Relaxed structures: Pb4Zn2SeTe5

A uniaxial stress strained Pb4Zn2SeTe5 along [100]. Positive strain is tensile. Indices refer to the conventional cell of the ordered crystal (Pm). The atoms and the rest of the lattice relaxed, so that the only stress is the imposed one.

Pb4Zn2SeTe5 (Pm), -1% uniaxial strain along [100], relaxed in PBE (VASP):
{"group": "Pm", "cell": {"a": 7.702, "b": 4.464, "c": 12.377, "beta": 103.88}, "sites": [["Pb", "1a", 0.0309, 0, 0.4936], ["Pb", "1b", 0.3682, 0.5, 0.8182], ["Pb", "1b", 0.5456, 0.5, 0.4769], ["Pb", "1b", 0.7374, 0.5, 0.1843], ["Se", "1a", 0.667, 0, 0.3502], ["Te", "1a", 0.4706, 0, 0.6669], ["Te", "1a", 0.7943, 0, 0.005], ["Te", "1b", 0.1485, 0.5, 0.3545], ["Te", "1b", 0.3216, 0.5, 0.0751], ["Te", "1b", 0.9602, 0.5, 0.7182], ["Zn", "1a", 0.1397, 0, 0.0703], ["Zn", "1a", 0.8161, 0, 0.7865]]}

Pb4Zn2SeTe5 (Pm), -0.5% uniaxial strain along [100], relaxed in PBE (VASP):
{"group": "Pm", "cell": {"a": 7.74, "b": 4.463, "c": 12.354, "beta": 103.9}, "sites": [["Pb", "1a", 0.0307, 0, 0.4933], ["Pb", "1b", 0.3617, 0.5, 0.8163], ["Pb", "1b", 0.5449, 0.5, 0.4767], ["Pb", "1b", 0.7395, 0.5, 0.1845], ["Se", "1a", 0.6679, 0, 0.3509], ["Te", "1a", 0.4695, 0, 0.6672], ["Te", "1a", 0.7998, 0, 0.0066], ["Te", "1b", 0.1483, 0.5, 0.3541], ["Te", "1b", 0.3247, 0.5, 0.0754], ["Te", "1b", 0.9556, 0.5, 0.7169], ["Zn", "1a", 0.1437, 0, 0.0712], ["Zn", "1a", 0.8137, 0, 0.7869]]}

Pb4Zn2SeTe5 (Pm), +0.5% uniaxial strain along [100], relaxed in PBE (VASP):
{"group": "Pm", "cell": {"a": 7.818, "b": 4.46, "c": 12.301, "beta": 104.01}, "sites": [["Pb", "1a", 0.0304, 0, 0.493], ["Pb", "1b", 0.3508, 0.5, 0.8134], ["Pb", "1b", 0.5433, 0.5, 0.4764], ["Pb", "1b", 0.7432, 0.5, 0.185], ["Se", "1a", 0.6697, 0, 0.3523], ["Te", "1a", 0.4681, 0, 0.668], ["Te", "1a", 0.809, 0, 0.009], ["Te", "1b", 0.1478, 0.5, 0.3532], ["Te", "1b", 0.3299, 0.5, 0.076], ["Te", "1b", 0.948, 0.5, 0.7145], ["Zn", "1a", 0.1498, 0, 0.0721], ["Zn", "1a", 0.8101, 0, 0.7871]]}

Pb4Zn2SeTe5 (Pm), +1% uniaxial strain along [100], relaxed in PBE (VASP):
{"group": "Pm", "cell": {"a": 7.857, "b": 4.458, "c": 12.275, "beta": 104.09}, "sites": [["Pb", "1a", 0.0303, 0, 0.4929], ["Pb", "1b", 0.3466, 0.5, 0.8122], ["Pb", "1b", 0.5427, 0.5, 0.4763], ["Pb", "1b", 0.7447, 0.5, 0.1852], ["Se", "1a", 0.6705, 0, 0.3529], ["Te", "1a", 0.4675, 0, 0.6684], ["Te", "1a", 0.8128, 0, 0.0101], ["Te", "1b", 0.1475, 0.5, 0.3528], ["Te", "1b", 0.3319, 0.5, 0.0762], ["Te", "1b", 0.9448, 0.5, 0.7135], ["Zn", "1a", 0.1521, 0, 0.0724], ["Zn", "1a", 0.8085, 0, 0.7871]]}

Pb4Zn2SeTe5 (Pm), +1% uniaxial strain along [100], other dimensions held, relaxed in PBE (VASP):
{"group": "Pm", "cell": {"a": 7.857, "b": 4.461, "c": 12.338, "beta": 104.16}, "sites": [["Pb", "1a", 0.0303, 0, 0.4926], ["Pb", "1b", 0.3474, 0.5, 0.8121], ["Pb", "1b", 0.5431, 0.5, 0.4761], ["Pb", "1b", 0.7442, 0.5, 0.1848], ["Se", "1a", 0.6702, 0, 0.3529], ["Te", "1a", 0.4676, 0, 0.6687], ["Te", "1a", 0.8123, 0, 0.0101], ["Te", "1b", 0.1474, 0.5, 0.3534], ["Te", "1b", 0.3315, 0.5, 0.0754], ["Te", "1b", 0.9452, 0.5, 0.7143], ["Zn", "1a", 0.152, 0, 0.0719], ["Zn", "1a", 0.8087, 0, 0.7876]]}
